Computed properties of PbCaTiSnO6 (F-43m)

This crystal was derived from BaCaHfSnO6 (F-43m) by replacing Ba by Pb, then replacing Hf by Ti.

The geometry is from PBEsol (Quantum ESPRESSO, 80 Ry cutoff) under symmetry constraints. Single-point runs followed with the hybrid HSE06 (VASP). Values from the machine-learned potential MACE-MPA-0 and PBE (VASP) follow a separate relaxation.

Computing times, on virtual CPUs of a shared server
Method | k-points | One run
PBEsol (Quantum ESPRESSO) | 6×6×6 | 4.6 min on 2 CPUs
PBE (VASP) | 6×6×6 | not given
HSE06 (VASP) | 3×3×3 | not given
MACE-MPA-0 | n/a | under 1 s on 1 CPU
One run is the wall time to compute the 10-atom cell from scratch, at fixed geometry with those k-points, plus any analysis of its bands, orbitals and charges, which differs between methods.

A machine-learned potential finds that this structure, once disturbed, distorts and gains at least 50 meV per atom. The HSE06 k-mesh misses a band edge, which was reached by a step of 0.09 eV along the PBEsol bands. Spin-orbit coupling is left out of the properties listed below, though the crystal holds Pb.

The crystal is cubic (F-43m). Its primitive cell in POSCAR format:
PbCaTiSnO6
1.0
0 3.9669 3.9669
3.9669 0 3.9669
3.9669 3.9669 0
O Ca Sn Pb Ti
6 1 1 1 1
Direct
0.7563 0.2437 0.2437
0.2437 0.7563 0.7563
0.2437 0.7563 0.2437
0.7563 0.2437 0.7563
0.2437 0.2437 0.7563
0.7563 0.7563 0.2437
0.25 0.25 0.25
0.5 0.5 0.5
0.75 0.75 0.75
0 0 0

Ti has 6 O at 1.93 Å; Sn has 6 O at 2.03 Å.

Method | Band gap (eV) | Formation energy (eV/atom) | Volume per atom (Å³) | Harmonic-mean electron mass (m_e)
PBEsol | 3.06 | −2.274 | 12.48 | 0.729
HSE06 | 4.68 | n/a | n/a | n/a
MACE-MPA-0 | n/a | −2.355 | 12.92 | n/a
PBE | 2.90 | −2.223 | 12.90 | 0.850

In PBEsol the gap is indirect; the valence edge is mainly O p; the conduction edge is mainly Ti d.

At 0 K, MACE-MPA-0 finds it unstable, with imaginary vibration at the zone centre (down to 192i cm⁻¹).